Triclinic NaLi3O4 from first principles

NaLi3O4 was built from LiO (C2/m) by replacing 25% of the Li by Na in an ordered pattern, then rearranging the Na and Li atoms into a pattern of space group P-1.

Method
We optimised the atoms and lattice with plane-wave PBEsol in VASP, keeping the symmetry. We then ran the hybrid HSE06 (VASP) on the result. For comparison we relaxed it with the machine-learned potential SevenNet-0+D3(BJ).

Computing times, on virtual CPUs of a shared Intel Xeon server
Method | k-points | One run
PBEsol (VASP) | 6×4×4 | 2.9 min on 1 CPU
r2SCAN (VASP) | 6×4×4 | 4.6 min on 2 CPUs
TASK (VASP) | 6×4×4 | 8.6 min on 1 CPU
DD-r2SCANH (VASP) | 3×3×2 | 3.9 min on 6 CPUs
HSE06 (VASP) | 3×3×2 | 2.6 min on 6 CPUs
RPA@r2SCAN (VASP) | n/a | 88 min on 16 CPUs
HSE06+BSE (VASP) | 7×5×5 | 67 min on 16 CPUs
SevenNet-0+D3(BJ) | n/a | under 1 s on 1 CPU
One run is the wall time to compute the 16-atom cell from scratch, at fixed geometry with those k-points, plus any analysis of its bands, orbitals and charges, which differs between methods. One run of DD-r2SCANH (VASP) leaves out the run for its permittivity. The time of a method with +BSE in its name includes its semilocal bands and screening, but not the run whose gap it borrows. The RPA's time for a cell covers about twenty starts of its program, on the primitive cell and several k-meshes, which count as one run.

Properties
Method | Band gap (eV) | Formation energy (eV/atom) | Volume per atom (Å³) | Bulk modulus (GPa)
PBEsol | 2.32 | −1.347 | 9.85 | n/a
HSE06 | 4.61 | n/a | n/a | n/a
SevenNet-0+D3(BJ) | n/a | −1.385 | 10.13 | 55

In PBEsol the gap is direct in this ordered cell; the valence edge is mainly O p; the conduction edge is mainly O p and O s. The hybrid DD-r2SCANH in the program VASP disagrees on the band gap, giving 6.91 eV. Excitons were added by the Bethe-Salpeter equation (HSE06+BSE, in VASP), on r2SCAN bands moved rigidly to the gap of HSE06. A supercell's folded zone can make an indirect gap and its exciton count as direct. In tests, such excitons' binding energies lay 10 to 90% above those of published calculations. The ions are held still. In a polar crystal their screening weakens the real binding, at times severalfold if it is well under 1 eV. In HSE06+BSE, the lowest direct exciton's binding energy is 3.18 eV. The binding energy counts from the smallest direct gap, and that exciton is dark or weak.

Stability
At 0 K, SevenNet-0+D3(BJ) finds no imaginary vibration in a supercell of 32 atoms. The RPA's numerical error is about 5 meV per atom in a crystal with a clear gap and 15 in one without, or at times three times that, so it doesn't resolve smaller differences. In RPA@r2SCAN (VASP), at the PBEsol geometry and so with some strain energy, this crystal's formation energy from the elements is −1.475 eV/atom, and another ordering, of space group P1, lies 6 meV/atom higher.

Structure
data_NaLi3O4
_symmetry_space_group_name_H-M 'P-1'
_symmetry_Int_Tables_number 2
_cell_length_a 4.263
_cell_length_b 6.124
_cell_length_c 6.772
_cell_angle_alpha 65.45
_cell_angle_beta 80.92
_cell_angle_gamma 80.13
loop_
_atom_site_label
_atom_site_fract_x
_atom_site_fract_y
_atom_site_fract_z
Na1 0.0291 0.1061 0.1524
Li1 0.4903 0.169 0.5958
Li2 0.0323 0.3787 0.3662
Li3 0.4799 0.6638 0.0988
O1 0.3444 0.5318 0.4479
O2 0.1563 0.4855 0.0473
O3 0.1663 0.0319 0.4937
O4 0.3997 0.017 0.9117